PtIr3Ge2 (P-6m2)

PtIr3Ge2 was built from PtNi3Ge2 (P-6m2; itself made from Ni2Ge by substitution) by replacing Ni by Ir.

Structure relaxed by r2SCAN in the program VASP. Relaxed separately: the machine-learned potential PET-OMat-S and N12 (VASP).

Computing times, on virtual CPUs of a shared AMD EPYC server
Method | k-points | One run
r2SCAN (VASP) | 11×11×8 | not given
r2SCAN (GPAW) | 11×11×8 | 1.8 min on 8 CPUs
N12 (VASP) | 11×11×8 | not given
LAK (VASP) | 11×11×8 | not given
PET-OMat-S | n/a | under 1 s on 1 CPU
One run is the wall time to compute the 6-atom cell from scratch, at fixed geometry with those k-points, plus any analysis of its bands, orbitals and charges, which differs between methods.

A machine-learned potential finds that this structure, once disturbed, distorts and gains at least 91 meV per atom. N12 is a nonseparable gradient functional of the Minnesota family, fitted to molecules and solids. The density of states is a broadened average over interpolated bands, and can be 20% or more from the value at the Fermi level itself.

The crystal is hexagonal (P-6m2). Its primitive cell in POSCAR format:
PtIr3Ge2
1.0
4.2524 0 0
-2.1262 3.6827 0
0 0 5.5982
Ir Ge Pt
3 2 1
Direct
0.3333 0.6667 0
0.6667 0.3333 0.7528
0.6667 0.3333 0.2472
0.3333 0.6667 0.5
0 0 0
0 0 0.5

Property | Method and value
Formation energy (eV/atom) | r2SCAN gives −0.033, PET-OMat-S gives −0.040, N12 gives −0.179
Volume per atom (Å³) | r2SCAN gives 14.61, PET-OMat-S gives 14.99, N12 gives 14.40
Density of states at E_F (states/eV per atom) | r2SCAN gives 0.39, N12 gives 0.41

It has no band gap in r2SCAN, and the states at the Fermi level are mainly Ir d.

At 0 K, PET-OMat-S finds it unstable against strain.